Relaxed structures: W4S5Se3

In W4S5Se3, every W atom was replaced by Nb, Mo or Re. Each began in the structure of W4S5Se3, and the atoms and the lattice relaxed within its symmetry.

Mo4S5Se3 (P3m1), relaxed in PBE+D3(BJ) (VASP):
{"group": "P3m1", "cell": {"a": 3.195, "c": 24.63}, "sites": [["Mo", "1a", 0, 0, 0.3777], ["Mo", "1a", 0, 0, 0.8735], ["Mo", "1c", "2/3", "1/3", 0.1249], ["Mo", "1c", "2/3", "1/3", 0.6215], ["S", "1a", 0, 0, 0.0625], ["S", "1a", 0, 0, 0.5586], ["S", "1a", 0, 0, 0.6845], ["S", "1c", "2/3", "1/3", 0.3148], ["S", "1c", "2/3", "1/3", 0.4407], ["Se", "1a", 0, 0, 0.1946], ["Se", "1c", "2/3", "1/3", 0.8042], ["Se", "1c", "2/3", "1/3", 0.9428]]}

Re4S5Se3 (P3m1), unstable to distortion according to a learned potential, relaxed in PBE+D3(BJ) (VASP):
{"group": "P3m1", "cell": {"a": 3.15, "c": 24.583}, "sites": [["Re", "1a", 0, 0, 0.3796], ["Re", "1a", 0, 0, 0.872], ["Re", "1c", "2/3", "1/3", 0.1255], ["Re", "1c", "2/3", "1/3", 0.6189], ["S", "1a", 0, 0, 0.0643], ["S", "1a", 0, 0, 0.5551], ["S", "1a", 0, 0, 0.6824], ["S", "1c", "2/3", "1/3", 0.3158], ["S", "1c", "2/3", "1/3", 0.443], ["Se", "1a", 0, 0, 0.2002], ["Se", "1c", "2/3", "1/3", 0.7998], ["Se", "1c", "2/3", "1/3", 0.9434]]}

Re4S5Se3 (P3m1), held on the lattice of W4S5Se3, spin-polarized, relaxed in PBE+D3(BJ) (VASP):
{"group": "P3m1", "cell": {"a": 3.199, "c": 24.756}, "sites": [["Re", "1a", 0, 0, 0.3786], ["Re", "1a", 0, 0, 0.8721], ["Re", "1c", "2/3", "1/3", 0.1257], ["Re", "1c", "2/3", "1/3", 0.6198], ["S", "1a", 0, 0, 0.0659], ["S", "1a", 0, 0, 0.5584], ["S", "1a", 0, 0, 0.6819], ["S", "1c", "2/3", "1/3", 0.3162], ["S", "1c", "2/3", "1/3", 0.4398], ["Se", "1a", 0, 0, 0.1987], ["Se", "1c", "2/3", "1/3", 0.8013], ["Se", "1c", "2/3", "1/3", 0.9417]]}
